Relaxed structures: Ca3LaSn12

One point defect at a time was put into Ca3LaSn12: Sn vacancy (site 1 of 5); Sn vacancy (site 3 of 5); N interstitial. The perfect cell has 32 atoms. Its lattice was held, and the atoms relaxed.

Ca3LaSn12 (P4/mmm), relaxed in r2SCAN:
{"group": "P4/mmm", "cell": {"a": 4.76, "c": 18.95}, "sites": [["Ca", "1a", 0, 0, 0], ["Ca", "2g", 0, 0, 0.2497], ["La", "1b", 0, 0, 0.5], ["Sn", "1c", 0.5, 0.5, 0], ["Sn", "1d", 0.5, 0.5, 0.5], ["Sn", "2h", 0.5, 0.5, 0.2479], ["Sn", "4i", 0, 0.5, 0.1242], ["Sn", "4i", 0, 0.5, 0.3715]]}

Ca3LaSn12 (P4/mmm), relaxed in PBEsol:
{"group": "P4/mmm", "cell": {"a": 4.709, "c": 18.707}, "sites": [["Ca", "1a", 0, 0, 0], ["Ca", "2g", 0, 0, 0.2501], ["La", "1b", 0, 0, 0.5], ["Sn", "1c", 0.5, 0.5, 0], ["Sn", "1d", 0.5, 0.5, 0.5], ["Sn", "2h", 0.5, 0.5, 0.2483], ["Sn", "4i", 0, 0.5, 0.1244], ["Sn", "4i", 0, 0.5, 0.3721]]}

A neutral Sn vacancy (site 1 of 5) in Ca3LaSn12 (P4/mmm), 32-atom cell, relaxed in r2SCAN:
{"group": "I4/mmm", "cell": {"a": 6.731, "c": 37.9}, "sites": [["Ca", "4c", 0, 0.5, 0], ["Ca", "8g", 0, 0.5, 0.1246], ["La", "4d", 0, 0.5, 0.25], ["Sn", "2b", 0, 0, 0.5], ["Sn", "4e", 0, 0, 0.1247], ["Sn", "4e", 0, 0, 0.2475], ["Sn", "4e", 0, 0, 0.3819], ["Sn", "16m", 0.2438, 0.2438, 0.0615], ["Sn", "16m", 0.25, 0.25, 0.1855]]}

A neutral Sn vacancy (site 1 of 5) in Ca3LaSn12 (P4/mmm), 32-atom cell, relaxed in PBEsol:
{"group": "I4/mmm", "cell": {"a": 6.66, "c": 37.415}, "sites": [["Ca", "4c", 0, 0.5, 0], ["Ca", "8g", 0, 0.5, 0.1248], ["La", "4d", 0, 0.5, 0.25], ["Sn", "2b", 0, 0, 0.5], ["Sn", "4e", 0, 0, 0.1247], ["Sn", "4e", 0, 0, 0.2486], ["Sn", "4e", 0, 0, 0.38], ["Sn", "16m", 0.244, 0.244, 0.0615], ["Sn", "16m", 0.2491, 0.2491, 0.3142]]}

A neutral Sn vacancy (site 3 of 5) in Ca3LaSn12 (P4/mmm), 32-atom cell, relaxed in r2SCAN:
{"group": "I4mm", "cell": {"a": 6.731, "c": 37.9}, "sites": [["Ca", "4b", 0, 0.5, 0.0001], ["Ca", "4b", 0, 0.5, 0.1244], ["Ca", "4b", 0, 0.5, 0.3752], ["La", "4b", 0, 0.5, 0.2497], ["Sn", "2a", 0, 0, 0.2501], ["Sn", "2a", 0, 0, 0.3748], ["Sn", "2a", 0, 0, 0.5058], ["Sn", "2a", 0, 0, 0.6248], ["Sn", "2a", 0, 0, 0.744], ["Sn", "2a", 0, 0, 0.8781], ["Sn", "2a", 0, 0, 0], ["Sn", "8c", 0.2429, 0.2429, 0.0628], ["Sn", "8c", 0.2431, 0.2431, 0.1849], ["Sn", "8c", 0.2489, 0.2489, 0.4381], ["Sn", "8c", 0.2492, 0.2492, 0.814]]}

A neutral Sn vacancy (site 3 of 5) in Ca3LaSn12 (P4/mmm), 32-atom cell, relaxed in PBEsol:
{"group": "I4mm", "cell": {"a": 6.66, "c": 37.415}, "sites": [["Ca", "4b", 0, 0.5, 0.0004], ["Ca", "4b", 0, 0.5, 0.1248], ["Ca", "4b", 0, 0.5, 0.375], ["La", "4b", 0, 0.5, 0.2496], ["Sn", "2a", 0, 0, 0.2501], ["Sn", "2a", 0, 0, 0.3748], ["Sn", "2a", 0, 0, 0.5044], ["Sn", "2a", 0, 0, 0.6247], ["Sn", "2a", 0, 0, 0.7456], ["Sn", "2a", 0, 0, 0.8772], ["Sn", "2a", 0, 0, 0.9997], ["Sn", "8c", 0.2434, 0.2434, 0.0631], ["Sn", "8c", 0.2435, 0.2435, 0.1852], ["Sn", "8c", 0.2484, 0.2484, 0.4381], ["Sn", "8c", 0.2485, 0.2485, 0.8136]]}

A neutral N interstitial in Ca3LaSn12 (P4/mmm), 32-atom cell, relaxed in r2SCAN:
33
Lattice="-4.7596 4.7596 0 -4.7596 -4.7596 0 4.7596 0 18.9501" pbc="T T T"
Sn -2.376 -2.38 0.078
Sn -2.383 2.38 0.078
Sn -4.76 -2.38 2.197
Sn -4.76 2.38 2.321
Sn -7.139 0 2.367
Sn -2.38 0 2.367
Sn -2.449 -2.38 4.792
Ca -4.76 -0.017 4.765
Ca 0 0.017 4.765
Sn -2.31 2.38 4.792
N -4.76 -2.38 5.133
Sn -7.139 0 7.108
Sn -2.38 0 7.108
Sn -4.76 2.38 7.111
Sn -4.76 -2.38 7.26
La -4.76 -0.019 9.525
La 0 0.019 9.525
Sn -2.334 -2.38 9.737
Sn -2.425 2.38 9.737
Sn 0 -2.38 11.979
Sn -2.38 0 11.99
Sn 2.38 0 11.99
Sn 0 2.38 11.984
Ca -4.76 -0.008 14.261
Ca 0 0.008 14.261
Sn -2.376 -2.38 14.389
Sn -2.384 2.38 14.389
Sn 0 -2.38 16.591
Sn -2.38 0 16.618
Sn 2.38 0 16.618
Sn 0 2.38 16.594
Ca 0 0.03 18.908
Ca 0 4.73 18.908

A neutral N interstitial in Ca3LaSn12 (P4/mmm), 32-atom cell, relaxed in PBEsol:
33
Lattice="-4.7094 4.7094 0 -4.7094 -4.7094 0 4.7094 0 18.7073" pbc="T T T"
Sn -2.347 -2.355 0.029
Ca -4.709 0.013 0.011
Sn -2.363 2.355 0.029
Ca -4.709 4.697 0.011
Sn -4.709 -2.355 2.285
Sn -4.709 2.355 2.327
Sn -7.064 0 2.361
Sn -2.355 0 2.361
Sn -2.364 -2.355 4.7
Ca -4.709 -0.008 4.742
Ca 0 0.008 4.742
Sn -2.346 2.355 4.7
N -4.709 -2.355 4.949
Sn -7.064 0 7.05
Sn -2.355 0 7.05
Sn -4.709 -2.355 7.132
Sn -4.709 2.355 7.062
La -4.709 -0.032 9.425
La 0 0.032 9.425
Sn -2.304 -2.355 9.509
Sn -2.405 2.355 9.509
Sn 0 -2.355 11.813
Sn -2.355 0 11.83
Sn 2.355 0 11.83
Sn 0 2.355 11.834
Sn -2.353 -2.355 14.142
Ca -4.709 -0.002 14.094
Ca 0 0.002 14.094
Sn -2.356 2.355 14.142
Sn 0 -2.355 16.412
Sn -2.355 0 16.422
Sn 2.355 0 16.422
Sn 0 2.355 16.416
